Relaxed structures: BaSrGa3Al

In BaSrGa3Al, one Sr atom in 4 was replaced by Na or La. All runs used one cell of 24 atoms, in which the atoms and the lattice relaxed.

Na substituting for Sr in BaSrGa3Al (P3m1), 1 in 4, relaxed in PBEsol (GPAW):
{"group": "P3m1", "cell": {"a": 8.773, "c": 9.693}, "sites": [["Al", "1c", "2/3", "1/3", 0.4888], ["Al", "3d", 0.166, 0.332, 0.4875], ["Ba", "1a", 0, 0, 0.7523], ["Ba", "3d", 0.0009, 0.5004, 0.7516], ["Ga", "1b", "1/3", "2/3", 0.0117], ["Ga", "1b", "1/3", "2/3", 0.4847], ["Ga", "1c", "2/3", "1/3", 0.0134], ["Ga", "3d", 0.1663, 0.3325, 0.0127], ["Ga", "3d", 0.3326, 0.1663, 0.0097], ["Ga", "3d", 0.3336, 0.1668, 0.491], ["Na", "1a", 0, 0, 0.2488], ["Sr", "3d", 0.5004, 0.0008, 0.2478]]}

La substituting for Sr in BaSrGa3Al (P3m1), 1 in 4, relaxed in PBEsol (GPAW):
{"group": "P3m1", "cell": {"a": 8.763, "c": 9.689}, "sites": [["Al", "1c", "2/3", "1/3", 0.4891], ["Al", "3d", 0.1663, 0.3326, 0.4847], ["Ba", "1a", 0, 0, 0.7518], ["Ba", "3d", 0.0003, 0.5002, 0.7523], ["Ga", "1b", "1/3", "2/3", 0.0092], ["Ga", "1b", "1/3", "2/3", 0.4906], ["Ga", "1c", "2/3", "1/3", 0.0128], ["Ga", "3d", 0.1661, 0.3323, 0.0195], ["Ga", "3d", 0.3321, 0.166, 0.0122], ["Ga", "3d", 0.3322, 0.1661, 0.4832], ["La", "1a", 0, 0, 0.2484], ["Sr", "3d", 0.5001, 0.0001, 0.2475]]}
